Relaxed structures from a DFT study of interstitial Al in BAs (F-43m)

They can include metastable forms and reference structures, such as a clean host or a free molecule. Learned potentials proposed many of the starting structures, and made any amorphous part.

A periodic cell (AlAs27B27, charge +3), relaxed in r2SCAN:
55
Lattice="-7.1767 0 7.1767 0 7.1767 7.1767 -7.1767 7.1767 0" pbc="T T T"
B -2.359 2.358 0.035
B -4.817 4.815 0.035
B -7.176 7.174 0.028
B -2.372 0.022 2.377
B -4.78 2.396 2.401
B -0.021 2.369 2.377
B -7.154 4.804 2.376
B -2.396 4.777 2.401
B -4.805 7.151 2.377
As -3.588 3.587 3.583
As -5.976 5.973 3.591
As -8.378 8.377 3.59
B -4.823 0.028 4.829
B -7.15 2.353 4.828
B -2.397 2.397 4.78
B -9.541 4.807 4.816
B -4.78 4.776 4.781
B -0.027 4.82 4.829
B -2.353 7.145 4.829
B -7.176 7.175 4.767
B -4.808 9.539 4.816
As -5.976 3.592 5.974
As -8.353 5.999 5.989
As -3.596 5.972 5.974
As -10.757 8.378 5.974
As -5.999 8.351 5.99
As -8.378 10.757 5.974
B -4.811 2.364 7.16
B -7.182 4.767 7.173
B -2.365 4.809 7.16
B -9.585 7.169 7.173
B -4.769 7.18 7.173
B -7.171 9.582 7.173
As -10.764 10.762 8.246
As -6.011 6.009 8.333
As -8.344 8.341 8.334
As -8.374 3.593 8.377
As -10.757 5.976 8.377
As -13.158 8.369 8.378
As -3.596 8.375 8.376
As -5.979 10.756 8.376
As -8.372 13.157 8.379
B -4.83 4.828 9.531
B -9.525 9.523 9.532
B -7.177 7.175 9.585
As -8.375 5.974 10.754
As -10.744 8.24 10.768
As -5.978 8.376 10.754
As -8.246 10.743 10.767
As -13.284 10.786 10.767
Al -10.766 10.765 10.767
As -10.787 13.287 10.768
As -8.361 8.358 13.176
As -13.168 13.167 13.175
As -10.765 10.762 13.291

A periodic cell (AlAs27B27, charge +1), relaxed in r2SCAN:
55
Lattice="-7.1767 0 7.1767 0 7.1767 7.1767 -7.1767 7.1767 0" pbc="T T T"
B -2.373 2.37 0.036
B -4.804 4.802 0.036
B -7.176 7.175 0.01
B -2.364 0.04 2.386
B -4.782 2.395 2.395
B -0.041 2.361 2.387
B -7.135 4.812 2.387
B -2.395 4.777 2.395
B -4.813 7.133 2.385
As -3.588 3.586 3.585
As -5.98 5.975 3.592
As -8.372 8.374 3.592
B -4.798 0.024 4.813
B -7.152 2.377 4.814
B -2.394 2.392 4.787
B -9.555 4.8 4.825
B -4.782 4.78 4.788
B -0.026 4.796 4.815
B -2.378 7.149 4.813
B -7.176 7.175 4.789
B -4.797 9.545 4.827
As -5.979 3.589 5.977
As -8.337 6.01 5.992
As -3.592 5.978 5.978
As -6.016 8.34 5.993
As -10.76 8.372 5.978
As -8.375 10.76 5.977
B -4.799 2.375 7.157
B -7.178 4.771 7.179
B -2.376 4.798 7.157
B -9.579 7.171 7.178
B -4.774 7.177 7.178
B -7.175 9.578 7.179
As -10.764 10.763 8.228
As -5.994 5.989 8.347
As -8.361 8.361 8.347
As -8.371 3.591 8.371
As -10.758 5.977 8.37
As -13.164 8.364 8.377
As -3.596 8.373 8.37
As -5.982 10.758 8.371
As -8.365 13.162 8.377
B -4.804 4.816 9.559
B -7.177 7.176 9.582
B -9.551 9.536 9.559
As -8.374 5.975 10.757
As -10.778 8.233 10.757
As -5.979 8.375 10.757
As -13.293 10.749 10.76
Al -10.768 10.764 10.76
As -8.238 10.779 10.761
As -10.751 13.293 10.757
As -8.372 8.371 13.16
As -13.157 13.155 13.16
As -10.764 10.763 13.273

A periodic cell (AlAs27B27, charge -1, atomic moments summing to 0.8 μB), relaxed in r2SCAN:
55
Lattice="-7.1767 0 7.1767 0 7.1767 7.1767 -7.1767 7.1767 0" pbc="T T T"
B -2.369 2.37 0.034
B -4.808 4.802 0.035
B -2.359 0.046 2.39
B -4.781 2.391 2.399
B -0.052 2.36 2.383
B -7.125 4.813 2.384
B -2.395 4.782 2.399
B -4.817 7.127 2.39
As -3.588 3.586 3.587
As -5.974 5.976 3.592
As -8.379 8.374 3.591
B -4.793 0.026 4.809
B -7.143 2.384 4.819
B -9.539 4.794 4.816
B -4.782 4.782 4.795
B -0.033 4.789 4.819
B -2.384 7.147 4.809
B -7.176 7.175 4.787
B -9.571 9.568 4.796
B -4.814 9.555 4.816
As -5.98 3.589 5.979
As -8.344 6.005 5.992
As -3.588 5.979 5.978
As -6.01 8.345 5.992
As -10.765 8.37 5.978
As -8.372 10.761 5.979
B -4.805 2.374 7.158
B -7.179 4.777 7.185
B -2.371 4.799 7.157
B -9.577 7.174 7.185
B -4.776 7.176 7.185
B -7.174 9.573 7.185
As -10.764 10.763 8.239
As -8.378 3.59 8.369
As -10.764 5.976 8.366
As -5.986 5.982 8.358
As -13.166 8.364 8.369
As -8.367 8.368 8.358
As -3.589 8.374 8.366
As -5.975 10.759 8.37
As -8.363 13.162 8.369
B -4.808 4.789 9.575
B -7.177 7.175 9.585
B -9.545 9.562 9.576
As -10.789 8.23 10.75
As -13.308 10.749 10.742
As -8.223 10.777 10.743
As -10.74 13.296 10.749
As -8.375 5.974 10.755
As -5.978 8.375 10.755
Al -10.767 10.764 10.771
As -8.372 8.375 13.148
As -13.157 13.152 13.149
As -10.765 10.763 13.281
B -7.176 7.175 14.35

A periodic cell (AlAs27B27, atomic moments summing to 0.4 μB), relaxed in r2SCAN:
55
Lattice="-7.1767 0 7.1767 0 7.1767 7.1767 -7.1767 7.1767 0" pbc="T T T"
B -2.369 2.371 0.037
B -4.807 4.802 0.037
B -7.176 7.175 0
B -2.356 0.043 2.384
B -4.785 2.391 2.397
B -0.052 2.357 2.384
B -7.125 4.816 2.384
B -2.392 4.782 2.397
B -4.82 7.13 2.384
As -3.588 3.586 3.588
As -5.978 5.975 3.59
As -8.375 8.374 3.59
B -4.798 0.029 4.816
B -7.143 2.381 4.813
B -9.547 4.812 4.813
B -4.786 4.781 4.796
B -0.034 4.792 4.813
B -2.378 7.144 4.816
B -7.176 7.175 4.792
B -4.806 9.537 4.814
B -9.567 9.568 4.796
As -5.977 3.587 5.978
As -8.34 6.007 5.996
As -3.59 5.978 5.981
As -6.013 8.343 5.996
As -10.763 8.372 5.981
As -8.377 10.762 5.978
B -4.805 2.371 7.161
B -7.179 4.772 7.182
B -2.371 4.803 7.16
B -9.575 7.173 7.183
B -4.778 7.176 7.183
B -7.174 9.578 7.182
As -10.764 10.763 8.237
As -5.991 5.984 8.348
As -8.363 8.367 8.348
As -8.377 3.589 8.369
As -10.761 5.976 8.369
As -13.167 8.365 8.371
As -3.592 8.374 8.368
As -5.976 10.761 8.369
As -8.363 13.162 8.371
B -4.805 4.815 9.581
B -7.177 7.175 9.581
B -9.548 9.536 9.582
As -10.753 13.298 10.75
As -8.378 5.973 10.753
As -10.776 8.228 10.75
As -5.975 8.377 10.754
As -13.299 10.744 10.754
Al -10.766 10.763 10.766
As -8.232 10.783 10.754
As -8.374 8.372 13.149
As -13.155 13.154 13.149
As -10.765 10.763 13.269

A periodic cell (AlAs27B27, atomic moments summing to 1.3 μB), relaxed in r2SCAN:
55
Lattice="-7.1767 0 7.1767 0 7.1767 7.1767 -7.1767 7.1767 0" pbc="T T T"
B -2.364 2.367 0.034
B -4.813 4.805 0.034
B -7.176 7.175 0.007
B -2.365 0.033 2.386
B -4.78 2.391 2.402
B -0.043 2.365 2.38
B -7.134 4.808 2.38
B -2.396 4.782 2.402
B -4.811 7.139 2.386
As -3.588 3.586 3.588
As -5.972 5.977 3.589
As -8.381 8.373 3.589
B -4.805 0.023 4.816
B -7.143 2.373 4.826
B -9.53 4.796 4.811
B -4.781 4.781 4.792
B -0.033 4.801 4.826
B -2.371 7.149 4.816
B -7.177 7.175 4.777
B -9.572 9.569 4.793
B -4.823 9.553 4.811
As -5.979 3.591 5.978
As -8.35 5.999 5.99
As -3.588 5.977 5.977
As -10.765 8.372 5.977
As -6.003 8.351 5.99
As -8.374 10.759 5.978
B -4.814 2.368 7.159
B -7.18 4.777 7.182
B -2.363 4.805 7.159
B -9.579 7.172 7.182
B -4.774 7.178 7.182
B -7.173 9.573 7.182
As -10.765 10.763 8.245
As -8.379 3.592 8.372
As -10.764 5.975 8.37
As -5.994 5.992 8.351
As -13.163 8.367 8.371
As -8.36 8.358 8.351
As -3.589 8.374 8.37
As -5.975 10.758 8.372
As -8.366 13.159 8.37
B -4.826 4.795 9.563
B -7.177 7.175 9.585
B -9.527 9.555 9.563
As -13.304 10.766 10.748
As -8.227 10.761 10.748
As -8.375 5.975 10.756
As -10.775 8.239 10.758
As -5.978 8.375 10.756
Al -10.765 10.763 10.763
As -10.755 13.287 10.757
As -8.366 8.37 13.158
As -13.164 13.157 13.158
As -10.765 10.763 13.283

A periodic cell (AlAs27B27, charge +2, atomic moments summing to 0.5 μB), relaxed in r2SCAN:
55
Lattice="-7.1767 0 7.1767 0 7.1767 7.1767 -7.1767 7.1767 0" pbc="T T T"
B -2.366 2.365 0.036
B -4.81 4.808 0.036
B -7.177 7.175 0.019
B -2.367 0.032 2.382
B -4.781 2.395 2.398
B -0.032 2.365 2.381
B -7.144 4.808 2.382
B -2.395 4.778 2.398
B -4.809 7.141 2.382
As -3.588 3.586 3.584
As -5.978 5.973 3.591
As -8.375 8.376 3.591
B -4.811 0.026 4.82
B -7.15 2.365 4.821
B -2.396 2.395 4.785
B -9.55 4.805 4.822
B -4.78 4.778 4.784
B -0.026 4.808 4.821
B -2.366 7.147 4.82
B -7.177 7.175 4.779
B -4.803 9.544 4.822
As -5.977 3.591 5.975
As -8.345 6.004 5.991
As -3.594 5.975 5.977
As -6.009 8.345 5.991
As -10.759 8.375 5.976
As -8.376 10.759 5.976
B -4.806 2.369 7.157
B -7.18 4.77 7.176
B -2.37 4.804 7.158
B -9.581 7.171 7.175
B -4.773 7.179 7.175
B -7.174 9.579 7.176
As -10.765 10.763 8.238
As -6.002 5.999 8.339
As -8.351 8.35 8.339
As -8.373 3.592 8.374
As -10.757 5.976 8.373
As -13.159 8.368 8.378
As -3.596 8.374 8.373
As -5.98 10.757 8.374
As -8.37 13.159 8.378
B -4.817 4.822 9.546
B -9.536 9.528 9.546
B -7.177 7.175 9.582
As -8.375 5.975 10.755
As -10.761 8.237 10.763
As -5.979 8.375 10.755
As -13.288 10.766 10.764
Al -10.765 10.764 10.761
As -8.242 10.76 10.764
As -10.768 13.29 10.763
As -8.367 8.365 13.168
As -13.163 13.162 13.168
As -10.765 10.763 13.283

A periodic cell (AlAs27B27, atomic moments summing to 0.5 μB), relaxed in r2SCAN:
55
Lattice="-7.1767 0 7.1767 0 7.1767 7.1767 -7.1767 7.1767 0" pbc="T T T"
B -4.79 4.785 0.01
B -0.039 2.435 2.417
B -4.802 7.19 2.402
Al -1.448 3.628 3.508
As -5.982 5.982 3.583
As -8.393 8.257 3.589
As -3.814 3.467 3.668
B -4.793 0.003 4.793
B -7.177 2.401 4.782
B -9.573 4.795 4.783
B -4.818 4.795 4.814
B -0.036 4.791 4.764
B -7.174 7.157 4.807
B -9.608 9.496 4.868
As -5.982 3.603 5.971
As -8.379 5.994 5.975
As -3.581 5.982 5.955
As -10.811 8.335 6.011
As -5.982 8.384 5.972
As -8.378 10.768 6.047
B -7.138 4.82 7.124
B -4.798 2.408 7.185
B -2.41 4.801 7.194
B -9.583 7.182 7.181
B -4.768 7.189 7.166
B -0.011 7.184 7.173
B -7.169 9.564 7.196
As -8.343 3.647 8.198
As -10.789 6.005 8.352
As -5.959 6.004 8.36
As -13.182 8.393 8.368
As -8.38 8.381 8.358
As -3.59 8.382 8.368
As -10.773 10.77 8.369
As -5.979 10.765 8.368
As -8.372 13.16 8.364
B -9.404 5.007 9.399
B -7.133 7.241 9.545
B -2.417 7.147 9.565
B -4.84 9.52 9.564
B -9.569 9.582 9.565
B -11.934 11.987 9.569
B -7.178 11.962 9.566
As -8.325 6.145 10.703
As -10.775 8.39 10.752
As -5.98 8.377 10.757
As -13.084 10.796 10.756
As -8.376 10.772 10.758
As -10.774 13.162 10.761
B -9.575 7.206 11.954
B -11.948 9.587 11.971
As -8.376 8.383 13.148
As -10.775 10.777 13.15
As -13.143 13.177 13.157
B -9.58 9.587 14.334

A periodic cell (AlAs64B64, atomic moments summing to 0.4 μB), relaxed in r2SCAN:
129
Lattice="-9.5689 0 9.5689 0 9.5689 9.5689 -9.5689 9.5689 0" pbc="T T T"
B -0.009 0.005 0.013
B -2.39 2.388 0.007
B -4.773 4.759 0.038
B -7.215 7.193 0.057
B -4.781 2.392 2.397
B -7.181 4.784 2.399
B -2.394 4.78 2.401
B -9.57 7.174 2.398
B -4.788 7.175 2.399
B -11.955 9.571 2.398
B -7.179 9.57 2.402
B -9.57 11.957 2.401
As -3.591 3.591 3.596
As -5.983 5.98 3.595
As -8.373 8.375 3.594
As -10.765 10.768 3.6
B -4.756 0.046 4.776
B -7.177 2.39 4.792
B -9.566 4.782 4.787
B -4.786 4.783 4.793
B -0.048 4.752 4.784
B -11.903 7.192 4.76
B -7.177 7.174 4.791
B -2.394 7.175 4.794
B -9.567 9.569 4.792
B -4.783 9.565 4.79
B -7.203 11.915 4.772
B -11.962 11.959 4.792
As -5.982 3.591 5.987
As -8.37 5.98 5.984
As -3.592 5.982 5.988
As -10.751 8.383 5.987
As -5.98 8.374 5.985
As -13.146 10.78 5.989
As -8.383 10.755 5.991
As -10.781 13.147 5.993
B -7.196 0.042 7.204
B -9.569 2.39 7.182
B -11.916 4.756 7.192
B -7.176 4.783 7.182
B -14.335 7.191 7.192
B -9.565 7.173 7.179
B -4.784 7.176 7.184
B -0.052 7.187 7.216
B -11.955 9.57 7.175
B -7.175 9.565 7.181
B -2.395 9.57 7.18
B -4.763 11.923 7.201
B -14.355 11.96 7.183
B -9.579 11.953 7.184
B -7.201 14.324 7.202
B -11.964 14.354 7.186
As -8.372 3.589 8.379
As -10.754 5.983 8.383
As -5.98 5.982 8.378
As -13.145 8.399 8.392
As -8.372 8.374 8.377
As -3.587 8.375 8.381
As -15.552 10.777 8.389
As -10.767 10.763 8.377
As -5.983 10.759 8.385
As -8.409 13.143 8.409
As -13.157 13.158 8.378
As -10.779 15.553 8.396
B -9.565 4.78 9.574
B -11.958 7.167 9.575
B -7.175 7.176 9.572
B -14.364 9.572 9.581
B -9.568 9.566 9.572
B -4.781 9.569 9.573
B -16.748 11.961 9.578
B -11.96 11.958 9.575
B -7.176 11.956 9.579
B -14.349 14.352 9.572
B -9.579 14.353 9.585
B -11.961 16.742 9.579
As -10.764 3.592 10.772
As -13.155 5.984 10.78
As -8.377 5.986 10.763
As -15.554 8.382 10.784
As -10.766 8.372 10.77
As -5.979 8.381 10.761
As -17.941 10.768 10.774
As -13.159 10.763 10.77
As -8.371 10.764 10.771
As -3.589 10.767 10.772
As -15.544 13.15 10.762
As -10.764 13.16 10.771
As -5.985 13.152 10.78
As -13.142 15.55 10.759
As -8.389 15.553 10.788
As -10.767 17.94 10.774
B -7.185 4.76 11.93
B -4.748 7.188 11.918
B -9.573 7.168 11.966
B -11.963 9.566 11.967
B -7.167 9.572 11.964
B -14.353 11.954 11.961
B -9.568 11.958 11.966
B -11.95 14.352 11.959
As -15.535 15.555 13.023
As -13.125 13.143 13.132
As -10.752 15.551 13.149
As -10.776 5.985 13.16
As -13.157 8.372 13.162
As -8.384 8.395 13.154
As -15.547 10.76 13.158
As -10.764 10.763 13.163
As -5.98 10.777 13.158
As -17.944 13.16 13.165
As -8.371 13.159 13.162
As -13.145 17.948 13.157
B -14.325 14.326 14.346
B -7.192 7.188 14.359
B -9.575 9.571 14.369
B -11.952 11.954 14.358
As -13.001 15.556 15.543
As -10.776 8.38 15.558
As -13.15 10.76 15.551
As -8.381 10.776 15.558
As -15.557 13.037 15.556
As -10.755 13.148 15.553
As -18.093 15.547 15.569
Al -15.545 15.558 15.554
As -15.549 18.106 15.556
As -10.767 10.768 17.943
As -13.151 13.158 17.946
As -17.956 17.952 17.959
As -15.571 15.557 18.089

A periodic cell (AlAs64B64, charge +3), relaxed in r2SCAN:
129
Lattice="-9.5689 0 9.5689 0 9.5689 9.5689 -9.5689 9.5689 0" pbc="T T T"
B -0.007 0.01 0.008
B -2.387 2.39 0.006
B -4.756 4.754 0.034
B -7.211 7.209 0.038
B -2.387 0.009 2.387
B -4.774 2.393 2.393
B -0.005 2.39 2.389
B -7.174 4.787 2.401
B -2.393 4.777 2.393
B -9.569 7.19 2.392
B -4.787 7.175 2.4
B -7.187 9.571 2.393
As -3.59 3.591 3.591
As -5.98 5.981 3.596
As -8.37 8.372 3.591
As -10.764 10.767 3.585
B -4.753 0.036 4.753
B -7.174 2.4 4.788
B -2.393 2.393 4.775
B -9.562 4.786 4.786
B -4.784 4.785 4.786
B -0.036 4.753 4.756
B -11.922 7.209 4.75
B -7.177 7.177 4.786
B -2.399 7.175 4.788
B -9.57 9.57 4.775
B -4.786 9.561 4.787
B -7.208 11.923 4.753
As -5.981 3.596 5.981
As -8.368 5.979 5.98
As -3.594 5.982 5.982
As -10.748 8.382 5.984
As -5.98 8.367 5.981
As -8.382 10.748 5.985
As -13.149 10.783 5.984
As -10.783 13.149 5.986
B -7.208 0.034 7.209
B -9.569 2.394 7.188
B -4.788 2.4 7.175
B -11.927 4.754 7.205
B -7.178 4.785 7.178
B -2.401 4.788 7.176
B -14.318 7.208 7.213
B -9.562 7.174 7.175
B -4.784 7.178 7.179
B -0.037 7.209 7.211
B -11.956 9.576 7.165
B -7.174 9.561 7.175
B -2.392 9.571 7.187
B -4.753 11.926 7.207
B -9.577 11.954 7.167
B -7.21 14.317 7.212
As -8.372 3.591 8.373
As -10.75 5.983 8.38
As -5.98 5.98 8.368
As -13.131 8.401 8.399
As -8.372 8.371 8.373
As -3.59 8.373 8.372
As -5.983 10.749 8.381
As -15.548 10.782 8.382
As -10.765 10.763 8.379
As -8.402 13.129 8.401
As -13.157 13.156 8.373
As -10.783 15.546 8.383
B -7.187 2.394 9.57
B -9.569 4.777 9.57
B -4.786 4.787 9.562
B -11.957 7.165 9.574
B -7.174 7.175 9.563
B -2.392 7.189 9.57
B -14.367 9.574 9.574
B -9.567 9.566 9.568
B -4.775 9.571 9.57
B -11.963 11.962 9.567
B -7.166 11.956 9.575
B -9.575 14.366 9.575
As -5.983 8.382 10.749
As -13.147 15.545 10.748
As -10.765 3.587 10.766
As -13.151 5.983 10.781
As -8.38 5.984 10.751
As -15.547 8.382 10.783
As -10.767 8.374 10.764
As -17.945 10.767 10.767
As -13.153 10.761 10.763
As -8.376 10.764 10.765
As -3.585 10.767 10.764
As -15.545 13.148 10.75
As -5.985 13.149 10.783
As -10.762 13.15 10.763
As -8.382 15.546 10.784
As -10.766 17.947 10.766
B -7.205 4.755 11.928
B -4.751 7.208 11.925
B -9.575 7.167 11.956
B -11.962 9.567 11.963
B -7.165 9.576 11.956
B -14.362 11.954 11.954
B -9.566 11.962 11.963
B -11.952 14.363 11.953
As -15.547 15.552 13.029
As -8.399 8.4 13.131
As -15.544 10.748 13.148
As -5.984 10.783 13.149
As -13.128 13.13 13.128
As -10.747 15.545 13.146
As -13.147 17.952 13.148
As -10.781 5.983 13.15
As -13.156 8.371 13.157
As -10.763 10.762 13.153
As -17.948 13.15 13.15
As -8.372 13.155 13.157
B -7.212 7.21 14.319
B -14.318 14.315 14.321
B -9.574 9.575 14.366
B -11.954 11.954 14.363
As -10.782 8.382 15.548
As -13.148 10.749 15.546
As -8.381 10.782 15.548
As -15.551 13.026 15.549
As -10.749 13.148 15.546
As -13.027 15.553 15.547
As -15.55 18.072 15.549
Al -15.549 15.546 15.55
As -18.072 15.552 15.55
As -10.766 10.767 17.945
As -13.148 13.149 17.95
As -17.953 17.953 17.953
As -15.552 15.552 18.073

A periodic cell (AlAs64B64, charge +1), relaxed in r2SCAN:
129
Lattice="-9.5689 0 9.5689 0 9.5689 9.5689 -9.5689 9.5689 0" pbc="T T T"
B -2.384 2.383 0.015
B -7.197 7.199 0.047
B -9.57 9.57 0.007
B -4.756 4.757 0.053
B -4.782 2.392 2.4
B -7.175 4.785 2.403
B -2.392 4.782 2.399
B -9.568 7.181 2.4
B -4.784 7.176 2.403
B -11.955 9.572 2.394
B -7.181 9.568 2.4
B -9.574 11.953 2.394
As -3.59 3.589 3.597
As -5.98 5.979 3.598
As -8.37 8.37 3.598
As -10.765 10.763 3.597
B -4.757 0.049 4.765
B -7.177 2.397 4.791
B -9.566 4.785 4.793
B -4.785 4.785 4.793
B -0.049 4.757 4.764
B -11.917 7.205 4.774
B -7.176 7.176 4.794
B -2.396 7.177 4.791
B -9.568 9.568 4.789
B -4.785 9.567 4.793
B -7.205 11.917 4.772
B -11.961 11.961 4.788
As -5.981 3.591 5.988
As -8.371 5.98 5.988
As -3.591 5.981 5.988
As -10.75 8.383 5.992
As -5.981 8.371 5.988
As -8.384 10.75 5.992
As -13.148 10.78 5.991
As -10.78 13.147 5.99
B -7.196 0.041 7.204
B -9.568 2.392 7.186
B -11.918 4.766 7.212
B -7.177 4.786 7.185
B -2.397 4.785 7.183
B -14.33 7.203 7.211
B -9.565 7.177 7.185
B -4.787 7.177 7.184
B -0.041 7.197 7.204
B -11.954 9.578 7.181
B -7.177 9.565 7.185
B -2.393 9.567 7.186
B -4.766 11.918 7.211
B -14.353 11.966 7.184
B -9.577 11.954 7.181
B -7.202 14.329 7.211
As -8.372 3.589 8.379
As -10.751 5.983 8.392
As -5.982 5.981 8.378
As -13.129 8.4 8.407
As -8.373 8.374 8.379
As -3.591 8.371 8.379
As -15.545 10.777 8.388
As -10.766 10.767 8.381
As -5.984 10.751 8.391
As -8.399 13.128 8.406
As -13.156 13.157 8.378
As -10.777 15.544 8.388
B -9.569 4.782 9.577
B -4.785 4.785 9.571
B -11.955 7.174 9.585
B -7.179 7.179 9.572
B -2.394 7.18 9.575
B -14.357 9.577 9.585
B -9.569 9.57 9.575
B -4.783 9.568 9.576
B -16.748 11.962 9.576
B -11.963 11.963 9.576
B -7.173 11.955 9.585
B -9.575 14.357 9.584
As -10.764 3.589 10.773
As -13.148 5.98 10.786
As -8.384 5.984 10.758
As -15.546 8.38 10.785
As -10.766 8.376 10.771
As -5.985 8.384 10.759
As -17.94 10.763 10.769
As -13.156 10.766 10.774
As -8.375 10.768 10.771
As -3.591 10.762 10.773
As -5.981 13.148 10.786
As -15.546 13.15 10.76
As -10.766 13.156 10.773
As -13.151 15.546 10.76
As -8.379 15.545 10.784
As -10.764 17.938 10.77
B -7.204 4.765 11.924
B -4.767 7.203 11.924
B -9.578 7.176 11.96
B -11.963 9.569 11.97
B -7.175 9.58 11.96
B -14.36 11.956 11.964
B -9.568 11.964 11.971
B -11.957 14.359 11.964
As -15.553 15.55 13.024
As -8.4 8.4 13.135
As -13.138 13.136 13.146
As -10.779 5.983 13.153
As -13.159 8.372 13.164
As -15.548 10.752 13.157
As -10.767 10.767 13.163
As -5.983 10.778 13.155
As -17.949 13.149 13.156
As -8.371 13.159 13.165
As -10.753 15.547 13.158
As -13.151 17.946 13.157
B -7.204 7.205 14.335
B -14.339 14.338 14.348
B -9.577 9.578 14.363
B -11.957 11.957 14.367
As -18.081 15.538 15.548
As -15.54 18.081 15.548
As -10.776 8.38 15.552
As -13.15 10.753 15.556
As -8.38 10.776 15.552
As -15.554 13.017 15.56
As -10.754 13.15 15.556
Al -15.556 15.556 15.558
As -13.018 15.552 15.56
As -10.764 10.762 17.945
As -17.943 17.943 17.948
As -13.147 13.145 17.957
As -15.542 15.54 18.088

A periodic cell (AlAs64B64, charge +2, atomic moments summing to 0.5 μB), relaxed in r2SCAN:
129
Lattice="-9.5689 0 9.5689 0 9.5689 9.5689 -9.5689 9.5689 0" pbc="T T T"
B -0.002 0.003 0.005
B -2.388 2.39 0.009
B -7.201 7.201 0.044
B -4.756 4.756 0.05
B -2.388 0.006 2.394
B -4.777 2.393 2.398
B -0.005 2.388 2.393
B -7.175 4.786 2.405
B -2.393 4.777 2.397
B -9.568 7.185 2.396
B -4.785 7.175 2.404
B -7.184 9.569 2.395
As -3.589 3.591 3.595
As -5.98 5.98 3.599
As -8.37 8.372 3.597
As -10.765 10.766 3.593
B -4.758 0.045 4.762
B -7.175 2.399 4.79
B -2.393 2.393 4.783
B -9.561 4.786 4.79
B -4.785 4.784 4.791
B -0.044 4.758 4.761
B -11.92 7.204 4.765
B -7.177 7.176 4.79
B -2.398 7.176 4.79
B -9.57 9.569 4.784
B -4.786 9.561 4.79
B -7.205 11.92 4.763
As -5.981 3.592 5.986
As -8.368 5.98 5.987
As -3.593 5.981 5.984
As -10.749 8.382 5.99
As -5.981 8.368 5.986
As -8.381 10.748 5.989
As -13.148 10.781 5.988
As -10.78 13.148 5.988
B -7.202 0.042 7.206
B -9.569 2.392 7.189
B -4.785 2.399 7.181
B -11.918 4.758 7.21
B -7.177 4.784 7.182
B -2.399 4.786 7.18
B -14.325 7.209 7.214
B -9.563 7.176 7.181
B -4.784 7.176 7.182
B -0.04 7.202 7.207
B -11.955 9.577 7.174
B -7.175 9.562 7.181
B -2.39 9.57 7.188
B -4.757 11.919 7.21
B -9.578 11.953 7.174
B -7.206 14.325 7.212
As -8.372 3.59 8.377
As -10.748 5.983 8.388
As -5.982 5.982 8.373
As -13.126 8.399 8.407
As -8.371 8.371 8.378
As -3.591 8.373 8.375
As -5.983 10.748 8.386
As -15.545 10.781 8.387
As -10.765 10.763 8.381
As -8.399 13.125 8.404
As -13.157 13.157 8.377
As -10.78 15.545 8.386
B -7.185 2.392 9.574
B -9.57 4.776 9.575
B -4.787 4.786 9.567
B -11.953 7.168 9.582
B -7.175 7.176 9.569
B -2.392 7.185 9.574
B -14.361 9.575 9.579
B -9.567 9.566 9.572
B -4.776 9.571 9.575
B -11.963 11.962 9.572
B -7.168 11.953 9.582
B -9.574 14.359 9.579
As -10.765 3.586 10.771
As -13.147 5.984 10.787
As -8.383 5.983 10.752
As -15.545 8.381 10.785
As -10.765 8.375 10.769
As -5.983 8.384 10.752
As -17.946 10.764 10.769
As -13.155 10.764 10.769
As -8.375 10.763 10.769
As -3.585 10.767 10.771
As -15.548 13.149 10.755
As -5.984 13.147 10.787
As -10.765 13.154 10.77
As -13.15 15.547 10.754
As -8.38 15.545 10.785
As -10.764 17.947 10.77
B -7.206 4.759 11.924
B -4.759 7.206 11.926
B -9.577 7.169 11.957
B -11.962 9.567 11.966
B -7.168 9.577 11.959
B -14.361 11.955 11.959
B -9.567 11.961 11.966
B -11.956 14.361 11.961
As -15.553 15.551 13.025
As -8.402 8.4 13.129
As -13.133 13.13 13.139
As -10.782 5.984 13.151
As -13.156 8.372 13.161
As -15.547 10.749 13.153
As -10.765 10.763 13.159
As -5.984 10.783 13.151
As -17.948 13.151 13.156
As -8.373 13.156 13.161
As -10.749 15.547 13.154
As -13.15 17.949 13.157
B -7.21 7.212 14.328
B -14.328 14.327 14.333
B -9.574 9.575 14.364
B -11.953 11.954 14.366
As -10.78 8.382 15.549
As -13.149 10.748 15.55
As -8.383 10.781 15.549
As -18.078 15.546 15.55
As -15.55 13.021 15.557
As -10.749 13.148 15.55
As -13.022 15.549 15.559
Al -15.552 15.556 15.553
As -15.547 18.08 15.552
As -10.765 10.766 17.949
As -13.152 13.152 17.953
As -17.945 17.946 17.95
As -15.543 15.545 18.081

A periodic cell (AlAs27B27, charge +3), relaxed in HSE06:
55
Lattice="-7.1767 0 7.1767 0 7.1767 7.1767 -7.1767 7.1767 0" pbc="T T T"
B -2.359 2.358 0.035
B -4.817 4.815 0.035
B -7.176 7.174 0.028
B -2.372 0.022 2.377
B -4.78 2.396 2.401
B -0.021 2.369 2.377
B -7.154 4.804 2.376
B -2.396 4.777 2.401
B -4.805 7.151 2.377
As -3.588 3.587 3.583
As -5.976 5.973 3.591
As -8.378 8.377 3.59
B -4.823 0.028 4.829
B -7.15 2.353 4.828
B -2.397 2.397 4.78
B -9.541 4.807 4.816
B -4.78 4.776 4.781
B -0.027 4.82 4.829
B -2.353 7.145 4.829
B -7.176 7.175 4.767
B -4.808 9.539 4.816
As -5.976 3.592 5.974
As -8.353 5.999 5.989
As -3.596 5.972 5.974
As -10.757 8.378 5.974
As -5.999 8.351 5.99
As -8.378 10.757 5.974
B -4.811 2.364 7.16
B -7.182 4.767 7.173
B -2.365 4.809 7.16
B -9.585 7.169 7.173
B -4.769 7.18 7.173
B -7.171 9.582 7.173
As -10.764 10.762 8.246
As -6.011 6.009 8.333
As -8.344 8.341 8.334
As -8.374 3.593 8.377
As -10.757 5.976 8.377
As -13.158 8.369 8.378
As -3.596 8.375 8.376
As -5.979 10.756 8.376
As -8.372 13.157 8.379
B -4.83 4.828 9.531
B -9.525 9.523 9.532
B -7.177 7.175 9.585
As -8.375 5.974 10.754
As -10.744 8.24 10.768
As -5.978 8.376 10.754
As -8.246 10.743 10.767
As -13.284 10.786 10.767
Al -10.766 10.765 10.767
As -10.787 13.287 10.768
As -8.361 8.358 13.176
As -13.168 13.167 13.175
As -10.765 10.762 13.291
